Relaxed structures: TiS

In TiS, every Ti atom was replaced by Ge, Zr, Sn or Hf. Each began in the structure of TiS, and the atoms and the lattice relaxed within its symmetry.

TiS (P-6m2), relaxed in AM05 (SIESTA):
{"group": "P-6m2", "cell": {"a": 3.222, "c": 3.201}, "sites": [["S", "1b", 0, 0, 0.5], ["Ti", "1e", "2/3", "1/3", 0]]}

GeS (P-6m2), unstable to distortion according to a learned potential, relaxed in PBEsol (VASP):
{"group": "P-6m2", "cell": {"a": 3.532, "c": 3.503}, "sites": [["Ge", "1e", "2/3", "1/3", 0], ["S", "1b", 0, 0, 0.5]]}

GeS (P-6m2), unstable to distortion according to a learned potential, relaxed in AM05 (SIESTA):
{"group": "P-6m2", "cell": {"a": 3.578, "c": 3.525}, "sites": [["Ge", "1e", "2/3", "1/3", 0], ["S", "1b", 0, 0, 0.5]]}

ZrS (P-6m2), relaxed in AM05 (SIESTA):
{"group": "P-6m2", "cell": {"a": 3.411, "c": 3.433}, "sites": [["S", "1b", 0, 0, 0.5], ["Zr", "1e", "2/3", "1/3", 0]]}

SnS (P-6m2), unstable to distortion according to a learned potential, relaxed in AM05 (SIESTA):
{"group": "P-6m2", "cell": {"a": 3.837, "c": 3.767}, "sites": [["S", "1b", 0, 0, 0.5], ["Sn", "1e", "2/3", "1/3", 0]]}

HfS (P-6m2), relaxed in LAK (VASP):
{"group": "P-6m2", "cell": {"a": 3.414, "c": 3.466}, "sites": [["Hf", "1e", "2/3", "1/3", 0], ["S", "1b", 0, 0, 0.5]]}

HfS (P-6m2), relaxed in AM05 (SIESTA):
{"group": "P-6m2", "cell": {"a": 3.355, "c": 3.411}, "sites": [["Hf", "1e", "2/3", "1/3", 0], ["S", "1b", 0, 0, 0.5]]}

ZrS (P-6m2), held on the lattice of TiS, relaxed in AM05 (SIESTA):
{"group": "P-6m2", "cell": {"a": 3.222, "c": 3.201}, "sites": [["S", "1b", 0, 0, 0.5], ["Zr", "1e", "2/3", "1/3", 0]]}
